Relaxed structures: SiS2

Shear strain was applied to SiS2 between [0001] and [1-100]. The strain is the decrease of the right angle between them, in hundredths of a radian. Only the atoms relaxed in the strained cells.

SiS2 (P-3m1), relaxed in HSE06+D3 (VASP):
{"group": "P-3m1", "cell": {"a": 3.257, "c": 5.969}, "sites": [["S", "2d", "1/3", "2/3", 0.2182], ["Si", "1a", 0, 0, 0]]}

SiS2 (P-3m1), relaxed in PBEsol+D3(BJ) (SIESTA):
{"group": "P-3m1", "cell": {"a": 3.252, "c": 5.523}, "sites": [["S", "2d", "1/3", "2/3", 0.2409], ["Si", "1a", 0, 0, 0]]}

SiS2 (P-3m1), +2.25% shear strain between [0001] and [1-100], relaxed in HSE06+D3 (VASP):
{"group": "C2/m", "cell": {"a": 5.642, "b": 3.257, "c": 5.969, "beta": 91.29}, "sites": [["S", "4i", 0.1716, 0.5, 0.2183], ["Si", "2a", 0, 0, 0]]}

SiS2 (P-3m1), +2.25% shear strain between [0001] and [1-100], relaxed in rev-vdW-DF2 (Quantum ESPRESSO):
{"group": "C2/m", "cell": {"a": 5.711, "b": 3.297, "c": 5.809, "beta": 91.29}, "sites": [["S", "4i", 0.1714, 0.5, 0.2292], ["Si", "2a", 0, 0, 0]]}

SiS2 (P-3m1), +2.25% shear strain between [0001] and [1-100], relaxed in r2SCAN+D3(BJ) (VASP):
{"group": "C2/m", "cell": {"a": 5.668, "b": 3.272, "c": 5.839, "beta": 91.29}, "sites": [["S", "4i", 0.1714, 0.5, 0.2244], ["Si", "2a", 0, 0, 0]]}

SiS2 (P-3m1), +2.25% shear strain between [0001] and [1-100], relaxed in LDA (GPAW):
{"group": "C2/m", "cell": {"a": 5.63, "b": 3.25, "c": 5.703, "beta": 91.29}, "sites": [["S", "4i", 0.1714, 0.5, 0.231], ["Si", "2a", 0, 0, 0]]}

SiS2 (P-3m1), +2.25% shear strain between [0001] and [1-100], relaxed in PBEsol+D3(BJ) (SIESTA):
{"group": "C2/m", "cell": {"a": 5.632, "b": 3.252, "c": 5.522, "beta": 91.29}, "sites": [["S", "4i", 0.1711, 0.5, 0.2409], ["Si", "2a", 0, 0, 0]]}

SiS2 (P-3m1), +4.5% shear strain between [0001] and [1-100], relaxed in HSE06+D3 (VASP):
{"group": "C2/m", "cell": {"a": 5.643, "b": 3.257, "c": 5.97, "beta": 92.58}, "sites": [["S", "4i", 0.1766, 0.5, 0.2184], ["Si", "2a", 0, 0, 0]]}

SiS2 (P-3m1), +4.5% shear strain between [0001] and [1-100], relaxed in rev-vdW-DF2 (Quantum ESPRESSO):
{"group": "C2/m", "cell": {"a": 5.712, "b": 3.297, "c": 5.81, "beta": 92.58}, "sites": [["S", "4i", 0.1762, 0.5, 0.2292], ["Si", "2a", 0, 0, 0]]}

SiS2 (P-3m1), +4.5% shear strain between [0001] and [1-100], relaxed in r2SCAN+D3(BJ) (VASP):
{"group": "C2/m", "cell": {"a": 5.669, "b": 3.272, "c": 5.84, "beta": 92.58}, "sites": [["S", "4i", 0.1763, 0.5, 0.2245], ["Si", "2a", 0, 0, 0]]}

SiS2 (P-3m1), +4.5% shear strain between [0001] and [1-100], relaxed in LDA (GPAW):
{"group": "C2/m", "cell": {"a": 5.631, "b": 3.25, "c": 5.704, "beta": 92.58}, "sites": [["S", "4i", 0.1763, 0.5, 0.2311], ["Si", "2a", 0, 0, 0]]}

SiS2 (P-3m1), +4.5% shear strain between [0001] and [1-100], relaxed in PBEsol+D3(BJ) (SIESTA):
{"group": "C2/m", "cell": {"a": 5.633, "b": 3.252, "c": 5.523, "beta": 92.58}, "sites": [["S", "4i", 0.1758, 0.5, 0.241], ["Si", "2a", 0, 0, 0]]}

SiS2 (P-3m1), +6.75% shear strain between [0001] and [1-100], relaxed in HSE06+D3 (VASP):
{"group": "C2/m", "cell": {"a": 5.645, "b": 3.257, "c": 5.972, "beta": 93.87}, "sites": [["S", "4i", 0.1817, 0.5, 0.2185], ["Si", "2a", 0, 0, 0]]}

SiS2 (P-3m1), +6.75% shear strain between [0001] and [1-100], relaxed in rev-vdW-DF2 (Quantum ESPRESSO):
{"group": "C2/m", "cell": {"a": 5.714, "b": 3.297, "c": 5.812, "beta": 93.87}, "sites": [["S", "4i", 0.1811, 0.5, 0.2293], ["Si", "2a", 0, 0, 0]]}

SiS2 (P-3m1), +6.75% shear strain between [0001] and [1-100], relaxed in r2SCAN+D3(BJ) (VASP):
{"group": "C2/m", "cell": {"a": 5.671, "b": 3.272, "c": 5.842, "beta": 93.87}, "sites": [["S", "4i", 0.1812, 0.5, 0.2246], ["Si", "2a", 0, 0, 0]]}

SiS2 (P-3m1), +6.75% shear strain between [0001] and [1-100], relaxed in LDA (GPAW):
{"group": "C2/m", "cell": {"a": 5.632, "b": 3.25, "c": 5.706, "beta": 93.87}, "sites": [["S", "4i", 0.1812, 0.5, 0.2312], ["Si", "2a", 0, 0, 0]]}

SiS2 (P-3m1), +6.75% shear strain between [0001] and [1-100], relaxed in PBEsol+D3(BJ) (SIESTA):
{"group": "C2/m", "cell": {"a": 5.635, "b": 3.252, "c": 5.525, "beta": 93.87}, "sites": [["S", "4i", 0.1805, 0.5, 0.241], ["Si", "2a", 0, 0, 0]]}
